Relaxed structures: GaAlCO

Superlattices of GaAlCO and GaAlSiO were built with (0001) interfaces. Each has n planes of C and then n of Si, and n was varied. Indices refer to the conventional cell of the ordered crystal (P3m1). Each stands free: its atoms and lattice relaxed, so the two kinds of layer share one in-plane lattice. The two pure crystals are given unstrained, in the same structure.

Ga2Al2SiCO2 (P3m1), 2 + 2 superlattice, unstable to distortion according to a learned potential, relaxed in PBEsol (VASP):
{"group": "P3m1", "cell": {"a": 3.172, "c": 25.175}, "sites": [["Al", "1a", 0, 0, 0.1367], ["Al", "1a", 0, 0, 0.4286], ["Al", "1a", 0, 0, 0.6372], ["Al", "1a", 0, 0, 0.8457], ["C", "1b", "1/3", "2/3", 0.6164], ["C", "1b", "1/3", "2/3", 0.8237], ["Ga", "1b", "1/3", "2/3", 0.2509], ["Ga", "1b", "1/3", "2/3", 0.5418], ["Ga", "1b", "1/3", "2/3", 0.7493], ["Ga", "1b", "1/3", "2/3", 0.9586], ["O", "1a", 0, 0, 0.2123], ["O", "1a", 0, 0, 0.5065], ["O", "1a", 0, 0, 0.7143], ["O", "1a", 0, 0, 0.922], ["Si", "1b", "1/3", "2/3", 0.057], ["Si", "1b", "1/3", "2/3", 0.3488]]}
